Crystal record: TaNb2V3N6 (P31m)

TaNb2V3N6 was built from NbVN2 (P3m1; itself made from NbN by substitution) by replacing 33.3% of the Nb by Ta in an ordered pattern.

Method
PBEsol: plane-wave DFT (Quantum ESPRESSO), gave the structure
PET-MAD-S 1.6: machine-learned potential, relaxed for itself
r2SCAN: meta-GGA DFT (VASP), at the PBEsol geometry

Computing times, on virtual CPUs of a shared server
Method | k-points | One run
PBEsol (Quantum ESPRESSO) | 6×6×5 | 3.1 min on 8 CPUs
r2SCAN (VASP) | 6×6×5 | not given
PET-MAD-S 1.6 | n/a | under 1 s on 1 CPU
One run is the wall time to compute the 12-atom cell from scratch, at fixed geometry with those k-points, plus any analysis of its bands, orbitals and charges, which differs between methods.

The density of states is a broadened average over interpolated bands, and can be 20% or more from the value at the Fermi level itself.

Properties
Method | Formation energy (eV/atom) | Volume per atom (Å³) | Bulk modulus (GPa) | Density of states within 0.4 eV of E_F (states/eV per atom)
PBEsol | −0.959 | 11.60 | n/a | 0.56
PET-MAD-S 1.6 | −1.006 | 11.78 | 231 | n/a
r2SCAN | n/a | n/a | n/a | 0.49

It has no band gap in PBEsol. Local-orbital LDA in the program SIESTA disagrees on the formation energy, giving −1.339 eV/atom.

Stability
At 0 K, PET-MAD-S 1.6 finds no imaginary vibration in a supercell of 48 atoms.

Structure
The crystal is trigonal (P31m). Its primitive cell in POSCAR format:
TaNb2V3N6
1.0
4.6004 2.6561 0
4.6004 -2.6561 0
0 0 -5.6951
N V Ta Nb
6 3 1 2
Direct
0.3333 0.6667 0.6206
0.6667 0 0.6124
0 0.3333 0.6124
0.3333 0.9979 0.1642
0.6646 0.3354 0.1642
0.0021 0.6667 0.1642
0.3333 0.999 0.4848
0.6657 0.3343 0.4848
0.001 0.6667 0.4848
0.3333 0.6667 0.971
0.6667 0 0.9633
0 0.3333 0.9633